Relaxed structures: Ba2ScNbO6

In Ba2ScNbO6, every Ba atom was replaced by Ca or Sr. Each began in the structure of Ba2ScNbO6, and the atoms and the lattice relaxed within its symmetry.

Ba2ScNbO6 (Pmm2), relaxed in rSCAN (VASP):
{"group": "Pmm2", "cell": {"a": 4.101, "b": 8.264, "c": 4.16}, "sites": [["Ba", "2g", 0, 0.27, 0.9533], ["Nb", "1c", 0.5, 0, 0.4311], ["O", "1a", 0, 0, 0.4666], ["O", "1b", 0, 0.5, 0.4615], ["O", "1c", 0.5, 0, 0.9774], ["O", "1d", 0.5, 0.5, 0.9637], ["O", "2h", 0.5, 0.2335, 0.4754], ["Sc", "1d", 0.5, 0.5, 0.4619]]}

Ba2ScNbO6 (Pmm2), relaxed in PBE (CP2K):
{"group": "Pmm2", "cell": {"a": 4.142, "b": 8.374, "c": 4.221}, "sites": [["Ba", "2g", 0, 0.2691, 0.9532], ["Nb", "1c", 0.5, 0, 0.4286], ["O", "1a", 0, 0, 0.4672], ["O", "1b", 0, 0.5, 0.4618], ["O", "1c", 0.5, 0, 0.9804], ["O", "1d", 0.5, 0.5, 0.9639], ["O", "2h", 0.5, 0.2331, 0.475], ["Sc", "1d", 0.5, 0.5, 0.4613]]}

Ca2ScNbO6 (Pmm2), unstable to distortion according to a learned potential, relaxed in rSCAN (VASP):
{"group": "Pmm2", "cell": {"a": 3.961, "b": 7.939, "c": 4.195}, "sites": [["Ca", "2g", 0, 0.2843, 0.8567], ["Nb", "1c", 0.5, 0, 0.4469], ["O", "1a", 0, 0, 0.5344], ["O", "1b", 0, 0.5, 0.4791], ["O", "1c", 0.5, 0, 0.01], ["O", "1d", 0.5, 0.5, 0.9546], ["O", "2h", 0.5, 0.2388, 0.5269], ["Sc", "1d", 0.5, 0.5, 0.4276]]}

Ca2ScNbO6 (Pmm2), unstable to distortion according to a learned potential, relaxed in PBE (CP2K):
{"group": "Pmm2", "cell": {"a": 3.98, "b": 8.0, "c": 4.3}, "sites": [["Ca", "2g", 0, 0.2836, 0.8516], ["Nb", "1c", 0.5, 0, 0.4418], ["O", "1a", 0, 0, 0.5372], ["O", "1b", 0, 0.5, 0.4869], ["O", "1c", 0.5, 0, 0.0144], ["O", "1d", 0.5, 0.5, 0.9609], ["O", "2h", 0.5, 0.2391, 0.5266], ["Sc", "1d", 0.5, 0.5, 0.422]]}

Sr2ScNbO6 (Pmm2), unstable to distortion according to a learned potential, relaxed in rSCAN (VASP):
{"group": "Pmm2", "cell": {"a": 4.037, "b": 8.103, "c": 4.084}, "sites": [["Nb", "1c", 0.5, 0, 0.4374], ["O", "1a", 0, 0, 0.4766], ["O", "1b", 0, 0.5, 0.4605], ["O", "1c", 0.5, 0, 0.9756], ["O", "1d", 0.5, 0.5, 0.9618], ["O", "2h", 0.5, 0.2368, 0.4856], ["Sc", "1d", 0.5, 0.5, 0.4576], ["Sr", "2g", 0, 0.2779, 0.9395]]}

Sr2ScNbO6 (Pmm2), unstable to distortion according to a learned potential, relaxed in PBE (CP2K):
{"group": "Pmm2", "cell": {"a": 4.073, "b": 8.194, "c": 4.133}, "sites": [["Nb", "1c", 0.5, 0, 0.436], ["O", "1a", 0, 0, 0.4797], ["O", "1b", 0, 0.5, 0.4616], ["O", "1c", 0.5, 0, 0.9777], ["O", "1d", 0.5, 0.5, 0.9617], ["O", "2h", 0.5, 0.2369, 0.4844], ["Sc", "1d", 0.5, 0.5, 0.4567], ["Sr", "2g", 0, 0.2775, 0.9386]]}

Sr2ScNbO6 (Pmm2), held on the lattice of Ba2ScNbO6, relaxed in PBEsol (VASP):
{"group": "Pmm2", "cell": {"a": 4.083, "b": 8.223, "c": 4.128}, "sites": [["Nb", "1c", 0.5, 0, 0.4408], ["O", "1a", 0, 0, 0.4882], ["O", "1b", 0, 0.5, 0.4622], ["O", "1c", 0.5, 0, 0.9862], ["O", "1d", 0.5, 0.5, 0.9594], ["O", "2h", 0.5, 0.2355, 0.4936], ["Sc", "1d", 0.5, 0.5, 0.452], ["Sr", "2g", 0, 0.279, 0.9217]]}

Sr2ScNbO6 (Pmm2), held on the lattice of Ba2ScNbO6, relaxed in rSCAN (VASP):
{"group": "Pmm2", "cell": {"a": 4.101, "b": 8.264, "c": 4.16}, "sites": [["Nb", "1c", 0.5, 0, 0.438], ["O", "1a", 0, 0, 0.4871], ["O", "1b", 0, 0.5, 0.4624], ["O", "1c", 0.5, 0, 0.9891], ["O", "1d", 0.5, 0.5, 0.96], ["O", "2h", 0.5, 0.2344, 0.493], ["Sc", "1d", 0.5, 0.5, 0.4519], ["Sr", "2g", 0, 0.2786, 0.9225]]}

Sr2ScNbO6 (Pmm2), held on the lattice of Ba2ScNbO6, relaxed in PBE (CP2K):
{"group": "Pmm2", "cell": {"a": 4.142, "b": 8.375, "c": 4.221}, "sites": [["Nb", "1c", 0.5, 0, 0.4358], ["O", "1a", 0, 0, 0.4889], ["O", "1b", 0, 0.5, 0.4642], ["O", "1c", 0.5, 0, 0.9924], ["O", "1d", 0.5, 0.5, 0.9615], ["O", "2h", 0.5, 0.2341, 0.4938], ["Sc", "1d", 0.5, 0.5, 0.4506], ["Sr", "2g", 0, 0.2781, 0.9193]]}
